Relaxed structures: InGa7N8

In InGa7N8, one Ga atom in 14 (site 2 of 7) was replaced by Mg or Al. All runs used one cell of 32 atoms, in which the atoms and the lattice relaxed.

InGa7N8 (Pm), relaxed in r2SCAN:
{"group": "Pm", "cell": {"a": 5.598, "b": 3.223, "c": 10.522, "beta": 90.04}, "sites": [["Ga", "1a", 0.3364, 0, 0.7576], ["Ga", "1a", 0.3366, 0, 0.2428], ["Ga", "1a", 0.6654, 0, 0.4974], ["Ga", "1a", 0.668, 0, 0], ["Ga", "1b", 0.165, 0.5, 0.9999], ["Ga", "1b", 0.83, 0.5, 0.7527], ["Ga", "1b", 0.8303, 0.5, 0.2465], ["In", "1b", 0.1674, 0.5, 0.5011], ["N", "1a", 0.3349, 0, 0.9427], ["N", "1a", 0.3544, 0, 0.4254], ["N", "1a", 0.6655, 0, 0.6876], ["N", "1a", 0.6689, 0, 0.1845], ["N", "1b", 0.1643, 0.5, 0.1865], ["N", "1b", 0.167, 0.5, 0.7041], ["N", "1b", 0.8142, 0.5, 0.4325], ["N", "1b", 0.8317, 0.5, 0.9387]]}

InGa7N8 (Pm), relaxed in PBEsol:
{"group": "Pm", "cell": {"a": 5.594, "b": 3.222, "c": 10.521, "beta": 90.03}, "sites": [["Ga", "1a", 0.3364, 0, 0.2428], ["Ga", "1a", 0.3365, 0, 0.7574], ["Ga", "1a", 0.6655, 0, 0.4977], ["Ga", "1a", 0.6681, 0, 0], ["Ga", "1b", 0.165, 0.5, 0.9998], ["Ga", "1b", 0.83, 0.5, 0.7526], ["Ga", "1b", 0.8304, 0.5, 0.2467], ["In", "1b", 0.1672, 0.5, 0.5012], ["N", "1a", 0.335, 0, 0.9426], ["N", "1a", 0.3542, 0, 0.4255], ["N", "1a", 0.6655, 0, 0.6875], ["N", "1a", 0.6689, 0, 0.1846], ["N", "1b", 0.1642, 0.5, 0.1864], ["N", "1b", 0.167, 0.5, 0.7038], ["N", "1b", 0.8143, 0.5, 0.4326], ["N", "1b", 0.8317, 0.5, 0.9387]]}

InGa7N8 (Pm), relaxed in r2SCAN+rVV10:
{"group": "Pm", "cell": {"a": 5.585, "b": 3.216, "c": 10.5, "beta": 90.04}, "sites": [["Ga", "1a", 0.3365, 0, 0.7576], ["Ga", "1a", 0.3365, 0, 0.2427], ["Ga", "1a", 0.6654, 0, 0.4975], ["Ga", "1a", 0.6681, 0, 0], ["Ga", "1b", 0.1649, 0.5, 0.9999], ["Ga", "1b", 0.83, 0.5, 0.7526], ["Ga", "1b", 0.8304, 0.5, 0.2466], ["In", "1b", 0.1674, 0.5, 0.5012], ["N", "1a", 0.335, 0, 0.9427], ["N", "1a", 0.3545, 0, 0.4253], ["N", "1a", 0.6654, 0, 0.6875], ["N", "1a", 0.6689, 0, 0.1845], ["N", "1b", 0.1642, 0.5, 0.1865], ["N", "1b", 0.167, 0.5, 0.7041], ["N", "1b", 0.8142, 0.5, 0.4325], ["N", "1b", 0.8317, 0.5, 0.9387]]}

InGa7N8 (Pm), relaxed in HSE06:
{"group": "Pm", "cell": {"a": 5.598, "b": 3.224, "c": 10.506, "beta": 90.03}, "sites": [["Ga", "1a", 0.3362, 0, 0.7572], ["Ga", "1a", 0.3365, 0, 0.2429], ["Ga", "1a", 0.6653, 0, 0.4974], ["Ga", "1a", 0.668, 0, 0.9999], ["Ga", "1b", 0.165, 0.5, 0.9998], ["Ga", "1b", 0.8302, 0.5, 0.7525], ["Ga", "1b", 0.8303, 0.5, 0.2465], ["In", "1b", 0.1674, 0.5, 0.5008], ["N", "1a", 0.3349, 0, 0.9427], ["N", "1a", 0.3536, 0, 0.426], ["N", "1a", 0.6655, 0, 0.6877], ["N", "1a", 0.6688, 0, 0.1847], ["N", "1b", 0.1644, 0.5, 0.1867], ["N", "1b", 0.167, 0.5, 0.7035], ["N", "1b", 0.8149, 0.5, 0.4329], ["N", "1b", 0.8318, 0.5, 0.9388]]}

Mg substituting for Ga (site 2 of 7) in InGa7N8 (Pm), 1 in 14, relaxed in r2SCAN:
32
Lattice="0 -6.4522 0 5.6085 -3.2261 -0.0105 -0.0196 3.2261 10.5581" pbc="T T T"
Ga 1.865 -3.226 0.01
N 3.742 -6.452 0.502
N 0.949 -4.842 0.647
N 3.736 -3.226 0.596
N 0.949 -1.61 0.647
Mg 3.706 -6.452 2.536
Ga 0.943 -4.857 2.619
Ga 3.739 -3.226 2.556
Ga 0.943 -1.595 2.619
N 4.702 -8.118 3.146
N 4.702 -4.786 3.146
N 1.804 -6.452 3.34
N 1.876 -3.226 3.298
In 4.657 -4.836 5.24
In 4.657 -1.617 5.24
Ga 1.864 -3.226 5.292
Ga 1.839 0 5.279
N 1.027 -4.834 6.002
N 1.027 -1.618 6.002
N 3.595 -6.452 6.058
N 3.606 -3.226 6.079
Ga 3.703 -3.226 8.013
Ga 0.936 -1.617 7.958
Ga 3.702 0 7.988
Ga 0.936 1.617 7.958
N 4.676 -4.848 8.565
N 1.834 -3.226 8.601
N 4.676 -1.604 8.565
N 1.841 0 8.611
Ga 4.665 -4.83 10.548
Ga 4.665 -1.622 10.548
Ga 1.86 -3.226 10.553

Mg substituting for Ga (site 2 of 7) in InGa7N8 (Pm), 1 in 14, relaxed in PBEsol:
32
Lattice="0 -6.448 0 5.6044 -3.224 -0.0105 -0.0196 3.224 10.5611" pbc="T T T"
Ga 1.864 -3.224 0.009
N 3.739 -6.448 0.501
N 0.949 -4.839 0.648
N 3.733 -3.224 0.598
N 0.949 -1.609 0.648
Mg 3.702 -6.448 2.536
Ga 0.943 -4.853 2.619
Ga 3.735 -3.224 2.558
Ga 0.943 -1.595 2.619
N 4.699 -8.114 3.151
N 4.699 -4.782 3.151
N 1.801 -6.448 3.342
N 1.875 -3.224 3.299
In 4.654 -4.832 5.241
In 4.654 -1.616 5.241
Ga 1.862 -3.224 5.29
Ga 1.836 0 5.278
N 1.025 -4.83 6.004
N 1.025 -1.618 6.004
N 3.594 -6.448 6.058
N 3.605 -3.224 6.081
Ga 3.702 -3.224 8.016
Ga 0.935 -1.616 7.958
Ga 3.7 0 7.989
Ga 0.935 1.616 7.958
N 4.673 -4.846 8.569
N 1.833 -3.224 8.603
N 4.673 -1.602 8.569
N 1.839 0 8.614
Ga 4.662 -4.828 10.551
Ga 1.858 -3.224 10.556
Ga 4.662 -1.62 10.551

Mg substituting for Ga (site 2 of 7) in InGa7N8 (Pm), 1 in 14, relaxed in r2SCAN+rVV10:
32
Lattice="0 -6.4371 0 5.5947 -3.2185 -0.0105 -0.0197 3.2185 10.5381" pbc="T T T"
Ga 1.861 -3.219 0.009
N 3.733 -6.437 0.501
N 0.947 -4.831 0.646
N 3.727 -3.219 0.594
N 0.947 -1.606 0.646
Mg 3.696 -6.437 2.53
Ga 0.942 -4.845 2.613
Ga 3.729 -3.219 2.55
Ga 0.942 -1.592 2.613
N 4.69 -8.098 3.139
N 4.69 -4.776 3.139
N 1.8 -6.437 3.334
N 1.872 -3.219 3.292
In 4.645 -4.824 5.229
In 4.645 -1.613 5.229
Ga 1.858 -3.219 5.281
Ga 1.834 0 5.268
N 3.586 -6.437 6.048
N 1.025 -4.822 5.991
N 1.025 -1.615 5.991
N 3.596 -3.219 6.069
Ga 0.934 -1.613 7.942
Ga 0.934 1.613 7.942
Ga 3.695 -3.219 7.999
Ga 3.693 0 7.974
N 4.665 -4.837 8.55
N 4.665 -1.6 8.55
N 1.829 -3.219 8.585
N 1.836 0 8.595
Ga 4.654 -4.819 10.528
Ga 1.855 -3.219 10.533
Ga 4.654 -1.618 10.528

Mg substituting for Ga (site 2 of 7) in InGa7N8 (Pm), 1 in 14, relaxed in HSE06:
32
Lattice="0 -6.4567 0 5.6032 -3.2284 -0.0103 -0.0193 3.2284 10.5515" pbc="T T T"
Ga 1.863 -3.228 0.01
N 3.739 -6.457 0.501
N 0.949 -4.845 0.646
N 3.734 -3.228 0.597
N 0.949 -1.612 0.646
Mg 3.71 -6.457 2.531
Ga 0.944 -4.858 2.614
Ga 3.741 -3.228 2.555
Ga 0.944 -1.599 2.614
N 4.697 -8.125 3.157
N 4.697 -4.789 3.157
N 1.798 -6.457 3.337
N 1.874 -3.228 3.295
In 4.653 -4.838 5.242
In 4.653 -1.619 5.242
Ga 1.862 -3.228 5.287
Ga 1.837 0 5.276
N 3.598 -6.457 6.047
N 1.023 -4.837 5.996
N 1.023 -1.619 5.996
N 3.606 -3.228 6.07
Ga 3.699 -3.228 8.01
Ga 0.935 -1.618 7.955
Ga 3.698 0 7.984
Ga 0.935 1.618 7.955
N 4.669 -4.852 8.557
N 1.831 -3.228 8.594
N 4.669 -1.605 8.557
N 1.838 0 8.604
Ga 4.659 -4.834 10.54
Ga 1.857 -3.228 10.547
Ga 4.659 -1.623 10.54

Al substituting for Ga (site 2 of 7) in InGa7N8 (Pm), 1 in 14, relaxed in r2SCAN:
32
Lattice="0 -6.4359 0 5.5872 -3.2179 -0.0004 -0.0008 3.2179 10.5028" pbc="T T T"
Ga 4.66 -8.038 0.011
Ga 1.859 -6.436 0.007
Ga 4.66 -4.833 0.011
Ga 1.853 -3.218 0.002
N 0.938 -4.827 0.644
N 3.715 -3.218 0.603
N 0.938 -1.609 0.644
N 3.712 -6.436 0.651
Al 3.711 -6.436 2.545
Ga 3.709 -3.218 2.548
Ga 0.949 -4.828 2.598
Ga 0.949 -1.608 2.598
N 4.635 -8.01 3.089
N 4.635 -4.862 3.089
N 1.911 -6.436 3.261
N 1.869 -3.218 3.283
In 4.651 -4.83 5.228
In 4.651 -1.606 5.228
Ga 1.869 -3.218 5.277
Ga 1.875 0 5.269
N 3.608 -6.436 6.039
N 1.037 -4.829 5.955
N 3.61 -3.218 6.028
N 1.037 -1.607 5.955
Ga 3.708 -3.218 7.949
Ga 0.946 -1.608 7.914
Ga 0.946 1.608 7.914
Ga 3.707 0 7.958
N 4.667 -4.824 8.55
N 4.667 -1.612 8.55
N 1.852 -3.218 8.566
N 1.849 0 8.566

Al substituting for Ga (site 2 of 7) in InGa7N8 (Pm), 1 in 14, relaxed in PBEsol:
32
Lattice="0 -6.4339 0 5.5847 -3.2169 -0.0005 -0.0009 3.2169 10.5032" pbc="T T T"
Ga 4.659 -8.036 0.011
Ga 1.858 -6.434 0.006
Ga 4.659 -4.832 0.011
Ga 1.852 -3.217 0.002
N 3.71 -6.434 0.649
N 0.938 -4.826 0.645
N 3.713 -3.217 0.603
N 0.938 -1.608 0.645
Al 3.709 -6.434 2.548
Ga 3.707 -3.217 2.55
Ga 0.949 -4.827 2.599
Ga 0.949 -1.607 2.599
N 4.634 -8.01 3.092
N 4.634 -4.858 3.092
N 1.907 -6.434 3.264
N 1.868 -3.217 3.283
In 4.65 -4.829 5.227
In 4.65 -1.605 5.227
Ga 1.867 -3.217 5.274
Ga 1.872 0 5.267
N 3.607 -6.434 6.038
N 1.035 -4.827 5.955
N 3.61 -3.217 6.027
N 1.035 -1.607 5.955
Ga 3.707 -3.217 7.949
Ga 0.945 -1.608 7.913
Ga 0.945 1.608 7.913
Ga 3.707 0 7.958
N 4.665 -4.823 8.55
N 1.851 -3.217 8.566
N 4.665 -1.611 8.55
N 1.848 0 8.565

Al substituting for Ga (site 2 of 7) in InGa7N8 (Pm), 1 in 14, relaxed in r2SCAN+rVV10:
32
Lattice="0 -6.4213 0 5.5748 -3.2107 -0.0003 -0.0005 3.2107 10.4821" pbc="T T T"
Ga 4.65 -8.02 0.011
Ga 1.854 -6.421 0.006
Ga 4.65 -4.822 0.011
Ga 1.849 -3.211 0.002
N 3.703 -6.421 0.649
N 0.936 -4.816 0.643
N 3.707 -3.211 0.601
N 0.936 -1.605 0.643
Al 3.703 -6.421 2.54
Ga 3.701 -3.211 2.543
Ga 0.947 -4.817 2.593
Ga 0.947 -1.604 2.593
N 4.625 -7.992 3.082
N 4.625 -4.851 3.082
N 1.907 -6.421 3.256
N 1.865 -3.211 3.277
In 4.641 -4.819 5.217
In 4.641 -1.602 5.217
Ga 1.865 -3.211 5.266
Ga 1.87 0 5.258
N 1.035 -4.818 5.944
N 1.035 -1.603 5.944
N 3.6 -6.421 6.029
N 3.602 -3.211 6.018
Ga 3.7 -3.211 7.934
Ga 0.944 -1.604 7.898
Ga 3.7 0 7.943
Ga 0.944 1.604 7.898
N 4.658 -4.813 8.533
N 1.847 -3.211 8.549
N 4.658 -1.608 8.533
N 1.845 0 8.549

Al substituting for Ga (site 2 of 7) in InGa7N8 (Pm), 1 in 14, relaxed in HSE06:
32
Lattice="0 -6.4374 0 5.587 -3.2187 -0.0006 -0.0012 3.2187 10.486" pbc="T T T"
Ga 4.66 -8.041 0.012
Ga 1.859 -6.437 0.009
Ga 4.66 -4.834 0.012
Ga 1.854 -3.219 0.003
N 3.712 -6.437 0.65
N 0.938 -4.828 0.641
N 3.715 -3.219 0.601
N 0.938 -1.609 0.641
Al 3.712 -6.437 2.544
Ga 3.709 -3.219 2.546
Ga 0.949 -4.828 2.595
Ga 0.949 -1.609 2.595
N 4.635 -8.013 3.09
N 4.635 -4.862 3.09
N 1.909 -6.437 3.255
N 1.868 -3.219 3.275
In 4.65 -4.832 5.223
In 4.65 -1.606 5.223
Ga 1.869 -3.219 5.269
Ga 1.874 0 5.262
N 1.032 -4.83 5.942
N 1.032 -1.607 5.942
N 3.612 -6.437 6.023
N 3.614 -3.219 6.011
Ga 3.707 -3.219 7.935
Ga 0.946 -1.609 7.902
Ga 3.707 0 7.944
Ga 0.946 1.609 7.902
N 4.666 -4.825 8.534
N 4.666 -1.612 8.534
N 1.849 0 8.549
N 1.852 -3.219 8.551
